Relaxed structures: Ca2Cu6P5

The amount of Te in Ca2Cu6P5 was varied, by putting it in place of one P atom (site 1 of 3) in cells of 26 and 13 atoms. In each cell the atoms and the lattice relaxed.

Ca2Cu6P5 (I4/mmm), relaxed in r2SCAN (VASP):
{"group": "I4/mmm", "cell": {"a": 3.992, "c": 24.433}, "sites": [["Ca", "4e", 0, 0, 0.3511], ["Cu", "4d", 0, 0.5, 0.25], ["Cu", "8g", 0, 0.5, 0.0535], ["P", "2b", 0, 0, 0.5], ["P", "4e", 0, 0, 0.1056], ["P", "4e", 0, 0, 0.1976]]}

Ca2Cu6P5 (I4/mmm), relaxed in PBEsol (VASP):
{"group": "I4/mmm", "cell": {"a": 3.958, "c": 24.303}, "sites": [["Ca", "4e", 0, 0, 0.3509], ["Cu", "4d", 0, 0.5, 0.25], ["Cu", "8g", 0, 0.5, 0.0537], ["P", "2b", 0, 0, 0.5], ["P", "4e", 0, 0, 0.1054], ["P", "4e", 0, 0, 0.1976]]}

Te substituting for P (site 1 of 3) in Ca2Cu6P5 (I4/mmm), 10% Te, relaxed in r2SCAN (VASP):
26
Lattice="-3.9414 3.9414 0 3.9392 3.9392 0 1.9696 1.9696 -13.5239" pbc="T T T"
P -0.001 3.94 -13.359
P 3.939 3.939 -13.337
Cu 1.954 3.941 -12.002
Cu -0.001 5.895 -12.002
Cu 3.938 5.924 -12.002
Cu 1.983 7.879 -12.002
P 1.97 1.97 -10.713
P 1.968 5.91 -10.713
Ca 3.939 3.939 -9.635
Ca -0.001 3.94 -9.532
P 1.97 1.97 -8.46
P 1.968 5.91 -8.46
Cu 2.122 3.941 -7.188
Cu 3.938 5.757 -7.188
Cu -0.001 6.063 -7.188
Cu 1.815 7.879 -7.188
P 3.939 3.939 -5.708
Te -0.001 3.94 -5.594
Ca 1.97 1.97 -3.785
Ca 1.968 5.91 -3.769
P 3.939 3.939 -2.478
P -0.001 3.94 -2.372
Cu 0.007 1.946 -1.166
Cu -1.995 3.948 -1.166
Cu 1.993 3.932 -1.166
Cu -0.009 5.935 -1.166

Te substituting for P (site 1 of 3) in Ca2Cu6P5 (I4/mmm), 10% Te, relaxed in PBEsol (VASP):
26
Lattice="-3.9165 3.9165 0 3.9157 3.9157 0 1.9579 1.9579 -13.2704" pbc="T T T"
P 0 3.916 -13.129
P 3.916 3.916 -13.118
Cu 1.948 3.915 -11.781
Cu -0.001 5.865 -11.781
Cu 3.916 5.883 -11.781
Cu 1.966 7.833 -11.781
P 1.958 1.958 -10.511
P 1.957 5.874 -10.512
Ca 3.916 3.916 -9.442
Ca 0 3.916 -9.343
P 1.958 1.958 -8.266
P 1.957 5.874 -8.266
Cu 2.105 3.916 -7.013
Cu 3.916 5.726 -7.013
Cu -0.001 6.022 -7.013
Cu 1.81 7.832 -7.013
P 3.916 3.916 -5.514
Te 0 3.916 -5.439
Ca 1.958 1.958 -3.736
Ca 1.957 5.874 -3.727
P 3.916 3.916 -2.513
P 0 3.916 -2.38
Cu 0.002 1.929 -1.178
Cu -1.988 3.919 -1.178
Cu 1.987 3.913 -1.178
Cu -0.003 5.904 -1.178

Te substituting for P (site 1 of 3) in Ca2Cu6P5 (I4/mmm), 20% Te, relaxed in r2SCAN (VASP):
13
Lattice="0 -3.9461 0 -3.9461 0 0 -1.9731 1.9731 -14.0214" pbc="T T T"
P -3.946 0 -13.774
Cu -3.946 -1.973 -12.44
Cu -1.973 0 -12.44
P -1.973 -1.973 -11.16
Ca -3.946 0 -10.052
P -1.973 -1.973 -8.9
Cu -3.946 -1.973 -7.684
Cu -1.973 0 -7.684
Te -3.946 0 -5.872
Ca -1.973 -1.973 -3.609
P -3.946 0 -2.37
Cu -3.946 -1.973 -1.082
Cu -1.973 0 -1.082

Te substituting for P (site 1 of 3) in Ca2Cu6P5 (I4/mmm), 20% Te, relaxed in PBEsol (VASP):
13
Lattice="0 -3.9111 0 -3.9111 0 0 -1.9556 1.9556 -13.8663" pbc="T T T"
P -3.911 0 -13.643
Cu -3.911 -1.956 -12.305
Cu -1.956 0 -12.305
P -1.956 -1.956 -11.038
Ca -3.911 0 -9.93
P -1.956 -1.956 -8.783
Cu -3.911 -1.956 -7.572
Cu -1.956 0 -7.572
Te -3.911 0 -5.759
Ca -1.956 -1.956 -3.573
P -3.911 0 -2.392
Cu -3.911 -1.956 -1.095
Cu -1.956 0 -1.095
